Relaxed structures: In2Ga3P2As3

Biaxial strain was applied to In2Ga3P2As3 in the (010) plane. Positive strain is tensile. Indices refer to the conventional cell of the ordered crystal (Cm). The atoms and the rest of the lattice relaxed, so that the only stress is the imposed one.

In2Ga3P2As3 (Cm), +0.5% biaxial strain in the (010) plane, relaxed in PBEsol (VASP):
{"group": "Cm", "cell": {"a": 13.502, "b": 4.045, "c": 10.001, "beta": 119.36}, "sites": [["As", "2a", 0.1066, 0.5, 0.1534], ["As", "2a", 0.2884, 0.5, 0.9456], ["As", "2a", 0.3941, 0, 0.35], ["Ga", "2a", 0.1932, 0, 0.7961], ["Ga", "2a", 0.3008, 0.5, 0.1995], ["Ga", "2a", 0.4004, 0, 0.6014], ["In", "2a", 0.1081, 0.5, 0.416], ["In", "2a", 0.4957, 0.5, 0.9838], ["P", "2a", 0.215, 0, 0.5743], ["P", "2a", 0.4977, 0.5, 0.7298]]}

In2Ga3P2As3 (Cm), +1% biaxial strain in the (010) plane, relaxed in PBEsol (VASP):
{"group": "Cm", "cell": {"a": 13.569, "b": 4.033, "c": 10.051, "beta": 119.36}, "sites": [["As", "2a", 0.1069, 0.5, 0.1537], ["As", "2a", 0.2887, 0.5, 0.9459], ["As", "2a", 0.3943, 0, 0.3504], ["Ga", "2a", 0.1931, 0, 0.7957], ["Ga", "2a", 0.3005, 0.5, 0.1993], ["Ga", "2a", 0.4002, 0, 0.6012], ["In", "2a", 0.1078, 0.5, 0.4155], ["In", "2a", 0.4955, 0.5, 0.9836], ["P", "2a", 0.2151, 0, 0.5744], ["P", "2a", 0.4979, 0.5, 0.7303]]}

In2Ga3P2As3 (Cm), +1.5% biaxial strain in the (010) plane, relaxed in PBEsol (VASP):
{"group": "Cm", "cell": {"a": 13.637, "b": 4.022, "c": 10.101, "beta": 119.36}, "sites": [["As", "2a", 0.1071, 0.5, 0.154], ["As", "2a", 0.2889, 0.5, 0.9462], ["As", "2a", 0.3945, 0, 0.3508], ["Ga", "2a", 0.1929, 0, 0.7953], ["Ga", "2a", 0.3003, 0.5, 0.199], ["Ga", "2a", 0.4, 0, 0.6011], ["In", "2a", 0.1075, 0.5, 0.4149], ["In", "2a", 0.4954, 0.5, 0.9834], ["P", "2a", 0.2152, 0, 0.5745], ["P", "2a", 0.4981, 0.5, 0.7308]]}

In2Ga3P2As3 (Cm), +1.5% biaxial strain in the (010) plane, other dimensions held, relaxed in PBEsol (VASP):
{"group": "Cm", "cell": {"a": 13.637, "b": 4.057, "c": 10.101, "beta": 119.36}, "sites": [["As", "2a", 0.1068, 0.5, 0.1536], ["As", "2a", 0.2887, 0.5, 0.9457], ["As", "2a", 0.3943, 0, 0.3504], ["Ga", "2a", 0.1931, 0, 0.7955], ["Ga", "2a", 0.3004, 0.5, 0.1992], ["Ga", "2a", 0.4002, 0, 0.6013], ["In", "2a", 0.1079, 0.5, 0.4155], ["In", "2a", 0.4958, 0.5, 0.9841], ["P", "2a", 0.2149, 0, 0.574], ["P", "2a", 0.4979, 0.5, 0.7306]]}
